Relaxed structures: LaLuAl2O6

The Lu and La atoms of LaLuAl2O6 were arranged in different patterns on the sites that they share. All patterns used one cell of 20 atoms with 4 of these sites, and the atoms and the lattice relaxed.

LaLuAl2O6 (Pmma), Pmma order with 33% unlike pairs, unstable to distortion according to a learned potential, relaxed in PBE (VASP):
{"group": "Pmma", "cell": {"a": 5.301, "b": 7.578, "c": 5.313}, "sites": [["Al", "4k", 0.25, 0.2394, 0.744], ["La", "2f", 0.25, 0.5, 0.259], ["Lu", "2e", 0.25, 0, 0.2343], ["O", "2e", 0.25, 0, 0.6514], ["O", "2f", 0.25, 0.5, 0.8156], ["O", "4g", 0, 0.1927, 0], ["O", "4h", 0, 0.2836, 0.5]]}
